Relaxed structures: InGa3Al3Sb7

In InGa3Al3Sb7, one Sb atom in 28 (site 6 of 7) was replaced by Si, Se or Sn. All runs used one cell of 56 atoms, in which the atoms and the lattice relaxed.

InGa3Al3Sb7 (R3m), relaxed in HSE06:
{"group": "R3m", "cell": {"a": 4.391, "c": 75.368}, "sites": [["Al", "3a", 0, 0, 0.001], ["Al", "3a", 0, 0, 0.2872], ["Al", "3a", 0, 0, 0.7148], ["Ga", "3a", 0, 0, 0.1419], ["Ga", "3a", 0, 0, 0.4284], ["Ga", "3a", 0, 0, 0.8553], ["In", "3a", 0, 0, 0.5715], ["Sb", "3a", 0, 0, 0.0365], ["Sb", "3a", 0, 0, 0.1772], ["Sb", "3a", 0, 0, 0.3227], ["Sb", "3a", 0, 0, 0.4637], ["Sb", "3a", 0, 0, 0.609], ["Sb", "3a", 0, 0, 0.7502], ["Sb", "3a", 0, 0, 0.8905]]}

Si substituting for Sb (site 6 of 7) in InGa3Al3Sb7 (R3m), 1 in 28, relaxed in r2SCAN:
{"group": "R3m", "cell": {"a": 8.743, "c": 75.362}, "sites": [["Al", "3a", 0, 0, 0.2826], ["Al", "3a", 0, 0, 0.7121], ["Al", "3a", 0, 0, 0.9985], ["Al", "9b", 0.0009, 0.5004, 0.9982], ["Al", "9b", 0.0016, 0.5008, 0.2848], ["Al", "9b", 0.1668, 0.3336, 0.0457], ["Ga", "3a", 0, 0, 0.145], ["Ga", "3a", 0, 0, 0.5722], ["Ga", "3a", 0, 0, 0.8593], ["Ga", "9b", 0.001, 0.5005, 0.8586], ["Ga", "9b", 0.1671, 0.3342, 0.4785], ["Ga", "9b", 0.1794, 0.3589, 0.906], ["In", "3a", 0, 0, 0.4283], ["In", "9b", 0.0003, 0.5001, 0.4281], ["Sb", "3a", 0, 0, 0.1098], ["Sb", "3a", 0, 0, 0.3909], ["Sb", "3a", 0, 0, 0.5368], ["Sb", "3a", 0, 0, 0.6767], ["Sb", "3a", 0, 0, 0.8237], ["Sb", "3a", 0, 0, 0.9631], ["Sb", "9b", 0, 0.5, 0.8233], ["Sb", "9b", 0.0003, 0.5002, 0.3907], ["Sb", "9b", 0.0037, 0.5019, 0.9629], ["Sb", "9b", 0.1668, 0.3336, 0.0103], ["Sb", "9b", 0.167, 0.334, 0.4433], ["Sb", "9b", 0.1675, 0.335, 0.8705], ["Sb", "9b", 0.1687, 0.3374, 0.5827], ["Si", "3a", 0, 0, 0.2499]]}

Si substituting for Sb (site 6 of 7) in InGa3Al3Sb7 (R3m), 1 in 28, relaxed in PBEsol:
{"group": "R3m", "cell": {"a": 8.71, "c": 75.053}, "sites": [["Al", "3a", 0, 0, 0.2825], ["Al", "3a", 0, 0, 0.7121], ["Al", "3a", 0, 0, 0.9984], ["Al", "9b", 0.0009, 0.5004, 0.9982], ["Al", "9b", 0.0017, 0.5009, 0.2847], ["Al", "9b", 0.1668, 0.3337, 0.0457], ["Ga", "3a", 0, 0, 0.1451], ["Ga", "3a", 0, 0, 0.5723], ["Ga", "3a", 0, 0, 0.8593], ["Ga", "9b", 0.001, 0.5005, 0.8587], ["Ga", "9b", 0.1671, 0.3342, 0.4786], ["Ga", "9b", 0.1794, 0.3588, 0.906], ["In", "3a", 0, 0, 0.4283], ["In", "9b", 0.0003, 0.5001, 0.4281], ["Sb", "3a", 0, 0, 0.1098], ["Sb", "3a", 0, 0, 0.391], ["Sb", "3a", 0, 0, 0.5368], ["Sb", "3a", 0, 0, 0.6766], ["Sb", "3a", 0, 0, 0.8238], ["Sb", "3a", 0, 0, 0.9631], ["Sb", "9b", 0, 0.5, 0.8233], ["Sb", "9b", 0.0004, 0.5002, 0.3908], ["Sb", "9b", 0.0041, 0.502, 0.9628], ["Sb", "9b", 0.1668, 0.3336, 0.0103], ["Sb", "9b", 0.167, 0.334, 0.4433], ["Sb", "9b", 0.1674, 0.3348, 0.8706], ["Sb", "9b", 0.169, 0.338, 0.5826], ["Si", "3a", 0, 0, 0.2498]]}

Si substituting for Sb (site 6 of 7) in InGa3Al3Sb7 (R3m), 1 in 28, relaxed in HSE06:
{"group": "R3m", "cell": {"a": 8.738, "c": 75.402}, "sites": [["Al", "3a", 0, 0, 0.0015], ["Al", "3a", 0, 0, 0.2879], ["Al", "3a", 0, 0, 0.7172], ["Al", "9b", 0.0003, 0.5001, 0.2877], ["Al", "9b", 0.1671, 0.3342, 0.335], ["Al", "9b", 0.1675, 0.335, 0.0484], ["Ga", "3a", 0, 0, 0.1408], ["Ga", "3a", 0, 0, 0.4277], ["Ga", "3a", 0, 0, 0.8552], ["Ga", "9b", 0.0008, 0.5004, 0.855], ["Ga", "9b", 0.0251, 0.5125, 0.4273], ["Ga", "9b", 0.1672, 0.3343, 0.4748], ["In", "3a", 0, 0, 0.5718], ["In", "9b", 0.1668, 0.3336, 0.9053], ["Sb", "3a", 0, 0, 0.0368], ["Sb", "3a", 0, 0, 0.1764], ["Sb", "3a", 0, 0, 0.3233], ["Sb", "3a", 0, 0, 0.4632], ["Sb", "3a", 0, 0, 0.6091], ["Sb", "3a", 0, 0, 0.8903], ["Sb", "9b", 0.0002, 0.5001, 0.323], ["Sb", "9b", 0.0006, 0.5003, 0.8902], ["Sb", "9b", 0.0016, 0.5008, 0.4628], ["Sb", "9b", 0.0041, 0.5021, 0.7504], ["Sb", "9b", 0.1667, 0.3334, 0.5102], ["Sb", "9b", 0.1668, 0.3337, 0.9426], ["Sb", "9b", 0.1685, 0.3371, 0.3703], ["Si", "3a", 0, 0, 0.7499]]}

Se substituting for Sb (site 6 of 7) in InGa3Al3Sb7 (R3m), 1 in 28, relaxed in r2SCAN:
{"group": "R3m", "cell": {"a": 8.809, "c": 74.947}, "sites": [["Al", "3a", 0, 0, 0.2833], ["Al", "3a", 0, 0, 0.7124], ["Al", "3a", 0, 0, 0.999], ["Al", "9b", 0.0024, 0.5012, 0.9986], ["Al", "9b", 0.1667, 0.3334, 0.6185], ["Al", "9b", 0.1669, 0.3338, 0.0462], ["Ga", "3a", 0, 0, 0.145], ["Ga", "3a", 0, 0, 0.5712], ["Ga", "3a", 0, 0, 0.8593], ["Ga", "9b", 0.001, 0.5005, 0.5718], ["Ga", "9b", 0.1668, 0.3335, 0.1916], ["Ga", "9b", 0.1672, 0.3344, 0.4786], ["In", "3a", 0, 0, 0.429], ["In", "9b", 0.0007, 0.5003, 0.4287], ["Sb", "3a", 0, 0, 0.1096], ["Sb", "3a", 0, 0, 0.3912], ["Sb", "3a", 0, 0, 0.5359], ["Sb", "3a", 0, 0, 0.6764], ["Sb", "3a", 0, 0, 0.8235], ["Sb", "3a", 0, 0, 0.9633], ["Sb", "9b", 0.0003, 0.5001, 0.8228], ["Sb", "9b", 0.0008, 0.5004, 0.3909], ["Sb", "9b", 0.0019, 0.5009, 0.2497], ["Sb", "9b", 0.0033, 0.5016, 0.9627], ["Sb", "9b", 0.1668, 0.3336, 0.0105], ["Sb", "9b", 0.167, 0.334, 0.4432], ["Sb", "9b", 0.1685, 0.3369, 0.8698], ["Se", "3a", 0, 0, 0.25]]}

Se substituting for Sb (site 6 of 7) in InGa3Al3Sb7 (R3m), 1 in 28, relaxed in PBEsol:
{"group": "R3m", "cell": {"a": 8.781, "c": 74.595}, "sites": [["Al", "3a", 0, 0, 0.0009], ["Al", "3a", 0, 0, 0.2877], ["Al", "3a", 0, 0, 0.7168], ["Al", "9b", 0.0001, 0.5, 0.7148], ["Al", "9b", 0.0006, 0.5003, 0.287], ["Al", "9b", 0.1681, 0.3362, 0.3347], ["Ga", "3a", 0, 0, 0.1405], ["Ga", "3a", 0, 0, 0.4289], ["Ga", "3a", 0, 0, 0.855], ["Ga", "9b", 0.0005, 0.5003, 0.1418], ["Ga", "9b", 0.0014, 0.5007, 0.8546], ["Ga", "9b", 0.167, 0.334, 0.7616], ["In", "3a", 0, 0, 0.5708], ["In", "9b", 0.1671, 0.3342, 0.9047], ["Sb", "3a", 0, 0, 0.0366], ["Sb", "3a", 0, 0, 0.1764], ["Sb", "3a", 0, 0, 0.3237], ["Sb", "3a", 0, 0, 0.4642], ["Sb", "3a", 0, 0, 0.6086], ["Sb", "3a", 0, 0, 0.8905], ["Sb", "9b", 0.0003, 0.5002, 0.3228], ["Sb", "9b", 0.0011, 0.5006, 0.8901], ["Sb", "9b", 0.0041, 0.5021, 0.4637], ["Sb", "9b", 0.1668, 0.3337, 0.5106], ["Sb", "9b", 0.1672, 0.3344, 0.9424], ["Sb", "9b", 0.1677, 0.3355, 0.0836], ["Sb", "9b", 0.1685, 0.337, 0.3706], ["Se", "3a", 0, 0, 0.7503]]}

Se substituting for Sb (site 6 of 7) in InGa3Al3Sb7 (R3m), 1 in 28, relaxed in HSE06:
{"group": "R3m", "cell": {"a": 8.797, "c": 75.046}, "sites": [["Al", "3a", 0, 0, 0.2835], ["Al", "3a", 0, 0, 0.7123], ["Al", "3a", 0, 0, 0.999], ["Al", "9b", 0, 0.5, 0.2852], ["Al", "9b", 0.0023, 0.5012, 0.9986], ["Al", "9b", 0.1668, 0.3336, 0.0461], ["Ga", "3a", 0, 0, 0.1448], ["Ga", "3a", 0, 0, 0.5714], ["Ga", "3a", 0, 0, 0.8592], ["Ga", "9b", 0.0002, 0.5001, 0.5722], ["Ga", "9b", 0.0003, 0.5001, 0.8583], ["Ga", "9b", 0.1672, 0.3344, 0.4783], ["In", "3a", 0, 0, 0.4286], ["In", "9b", 0.0007, 0.5003, 0.4285], ["Sb", "3a", 0, 0, 0.1094], ["Sb", "3a", 0, 0, 0.391], ["Sb", "3a", 0, 0, 0.5361], ["Sb", "3a", 0, 0, 0.6765], ["Sb", "3a", 0, 0, 0.8234], ["Sb", "3a", 0, 0, 0.9634], ["Sb", "9b", 0.0001, 0.5001, 0.8229], ["Sb", "9b", 0.0007, 0.5003, 0.3908], ["Sb", "9b", 0.0014, 0.5007, 0.2499], ["Sb", "9b", 0.0032, 0.5016, 0.9629], ["Sb", "9b", 0.1667, 0.3335, 0.0105], ["Sb", "9b", 0.1668, 0.3335, 0.4429], ["Sb", "9b", 0.1681, 0.3362, 0.8701], ["Se", "3a", 0, 0, 0.2502]]}

Sn substituting for Sb (site 6 of 7) in InGa3Al3Sb7 (R3m), 1 in 28, relaxed in r2SCAN:
{"group": "R3m", "cell": {"a": 8.772, "c": 75.596}, "sites": [["Al", "3a", 0, 0, 0.0014], ["Al", "3a", 0, 0, 0.2872], ["Al", "3a", 0, 0, 0.7148], ["Al", "9b", 0.0015, 0.5007, 0.0011], ["Al", "9b", 0.1669, 0.3337, 0.6209], ["Al", "9b", 0.1671, 0.3341, 0.0484], ["Ga", "3a", 0, 0, 0.1421], ["Ga", "3a", 0, 0, 0.4281], ["Ga", "3a", 0, 0, 0.8549], ["Ga", "9b", 0.0074, 0.5037, 0.4283], ["Ga", "9b", 0.167, 0.3339, 0.4749], ["Ga", "9b", 0.167, 0.334, 0.1885], ["In", "3a", 0, 0, 0.572], ["In", "9b", 0.0005, 0.5002, 0.5718], ["Sb", "3a", 0, 0, 0.0367], ["Sb", "3a", 0, 0, 0.1773], ["Sb", "3a", 0, 0, 0.3224], ["Sb", "3a", 0, 0, 0.4635], ["Sb", "3a", 0, 0, 0.6093], ["Sb", "3a", 0, 0, 0.8901], ["Sb", "9b", 0.0004, 0.5002, 0.1769], ["Sb", "9b", 0.0005, 0.5003, 0.609], ["Sb", "9b", 0.0005, 0.5003, 0.0364], ["Sb", "9b", 0.0029, 0.5014, 0.7505], ["Sb", "9b", 0.1667, 0.3335, 0.6562], ["Sb", "9b", 0.167, 0.334, 0.2236], ["Sb", "9b", 0.1676, 0.3352, 0.7969], ["Sn", "3a", 0, 0, 0.7498]]}

Sn substituting for Sb (site 6 of 7) in InGa3Al3Sb7 (R3m), 1 in 28, relaxed in PBEsol:
{"group": "R3m", "cell": {"a": 8.74, "c": 75.282}, "sites": [["Al", "3a", 0, 0, 0.0014], ["Al", "3a", 0, 0, 0.2871], ["Al", "3a", 0, 0, 0.7148], ["Al", "9b", 0.0016, 0.5008, 0.0011], ["Al", "9b", 0.1669, 0.3338, 0.6208], ["Al", "9b", 0.1671, 0.3342, 0.0484], ["Ga", "3a", 0, 0, 0.1421], ["Ga", "3a", 0, 0, 0.4281], ["Ga", "3a", 0, 0, 0.8549], ["Ga", "9b", 0.0075, 0.5038, 0.4283], ["Ga", "9b", 0.1669, 0.3339, 0.4748], ["Ga", "9b", 0.167, 0.3341, 0.1885], ["In", "3a", 0, 0, 0.5721], ["In", "9b", 0.0006, 0.5003, 0.5717], ["Sb", "3a", 0, 0, 0.0368], ["Sb", "3a", 0, 0, 0.1773], ["Sb", "3a", 0, 0, 0.3224], ["Sb", "3a", 0, 0, 0.4634], ["Sb", "3a", 0, 0, 0.6093], ["Sb", "3a", 0, 0, 0.89], ["Sb", "9b", 0.0004, 0.5002, 0.1769], ["Sb", "9b", 0.0006, 0.5003, 0.0364], ["Sb", "9b", 0.0006, 0.5003, 0.609], ["Sb", "9b", 0.0032, 0.5016, 0.7506], ["Sb", "9b", 0.1668, 0.3335, 0.6562], ["Sb", "9b", 0.1671, 0.3341, 0.2236], ["Sb", "9b", 0.1677, 0.3354, 0.7969], ["Sn", "3a", 0, 0, 0.7499]]}

Sn substituting for Sb (site 6 of 7) in InGa3Al3Sb7 (R3m), 1 in 28, relaxed in HSE06:
{"group": "R3m", "cell": {"a": 8.767, "c": 75.649}, "sites": [["Al", "3a", 0, 0, 0.2854], ["Al", "3a", 0, 0, 0.7129], ["Al", "3a", 0, 0, 0.9988], ["Al", "9b", 0.0004, 0.5002, 0.7126], ["Al", "9b", 0.0007, 0.5004, 0.2852], ["Al", "9b", 0.1674, 0.3348, 0.3324], ["Ga", "3a", 0, 0, 0.1448], ["Ga", "3a", 0, 0, 0.5718], ["Ga", "3a", 0, 0, 0.8576], ["Ga", "9b", 0.0002, 0.5001, 0.8582], ["Ga", "9b", 0.0007, 0.5004, 0.1445], ["Ga", "9b", 0.1697, 0.3394, 0.9048], ["In", "3a", 0, 0, 0.428], ["In", "9b", 0.1669, 0.3338, 0.7616], ["Sb", "3a", 0, 0, 0.1097], ["Sb", "3a", 0, 0, 0.3908], ["Sb", "3a", 0, 0, 0.5365], ["Sb", "3a", 0, 0, 0.6777], ["Sb", "3a", 0, 0, 0.8225], ["Sb", "3a", 0, 0, 0.9635], ["Sb", "9b", 0.0002, 0.5001, 0.6773], ["Sb", "9b", 0.0006, 0.5003, 0.1095], ["Sb", "9b", 0.0019, 0.5009, 0.5363], ["Sb", "9b", 0.1668, 0.3337, 0.1562], ["Sb", "9b", 0.1669, 0.3338, 0.7244], ["Sb", "9b", 0.167, 0.334, 0.2972], ["Sb", "9b", 0.1679, 0.3357, 0.583], ["Sn", "3a", 0, 0, 0.2504]]}
